Computed properties of Zr3InB (Pm-3m)

The starting structure is a calculated one from the Alexandria database (agm002138192).

Method
We optimised the atoms and lattice with plane-wave r2SCAN in our DFT code, keeping the symmetry. For comparison we relaxed it with the hybrid HSE06 (our DFT code).

Computing times, on virtual CPUs of a shared AMD EPYC server
Method | k-points | One run
r2SCAN (our DFT code) | 8×8×8 | 24 s on 1 CPU
r2SCAN+SOC (VASP) | 8×8×8 | not given
HSE06 (our DFT code) | 7×7×7 | 43 s on 4 CPUs
One run is the wall time to compute the 5-atom cell from scratch, at fixed geometry with those k-points, plus any analysis of its bands, orbitals and charges, which differs between methods.

The plasma energy is the unscreened one, from the bands' slopes on the Fermi surface, which was sampled on a fine grid of its own, and not on the k-mesh. It is not the plasmon's energy, which is shifted by transitions between bands. Among metals that have been measured, Drude fits to optical data mostly come within 10% of such values for simple and noble metals. They are up to about 40% lower for transition metals and their compounds, and lower still for strongly correlated ones. The resistivity is only the part that phonons cause in a perfect, ordered crystal, by the Boltzmann equation with harmonic phonons and no thermal expansion. ABINIT's is scaled to our DFT code's PBEsol plasma energy. In tests, half of 74 compounds measured 1.1 to 2 times r2SCAN's value, or 1.2 to 2.1 times PBEsol's, in part from their defects. A quarter measured more, carbides often several times as much, and a few about a third less than was computed. With a mean free path under about 3 nm a real metal's resistivity begins to saturate. That is left out, and may be why PBEsol puts titanium's and vanadium's about 25% high. Vanadium's is 60% high in r2SCAN, which makes its coupling too strong. HSE06 tends to make a metal's bands too wide and its moments too large, so a GGA is often nearer to measurement.

Properties
Formation energy (eV/atom): r2SCAN gives −0.515, HSE06 gives −0.530
Volume per atom (Å³): r2SCAN gives 20.20, HSE06 gives 20.04
Resistivity from phonons at 300 K (mean over directions), in μΩ cm: r2SCAN gives 62.7
Drude plasma energy (mean over directions), in eV: r2SCAN gives 3.40

It has no band gap in r2SCAN, and the states at the Fermi level are mainly Zr d. It has none in HSE06 either. In ABINIT, PBEsol gives a resistivity from phonons at 300 K (mean over directions) of 64.2 μΩ cm (while in our DFT code it gives 80.9 μΩ cm). PBEsol in our DFT code disagrees on the resistivity from phonons at 300 K (mean over directions), giving 80.9 μΩ cm.

Stability
At 0 K, r2SCAN finds no imaginary vibration in a supercell of 135 atoms.

Structure
data_Zr3InB
_symmetry_space_group_name_H-M 'Pm-3m'
_symmetry_Int_Tables_number 221
_cell_length_a 4.657
_cell_length_b 4.657
_cell_length_c 4.657
_cell_angle_alpha 90
_cell_angle_beta 90
_cell_angle_gamma 90
loop_
_atom_site_label
_atom_site_fract_x
_atom_site_fract_y
_atom_site_fract_z
B1 0.5 0.5 0.5
Zr1 0 0.5 0.5
In1 0 0 0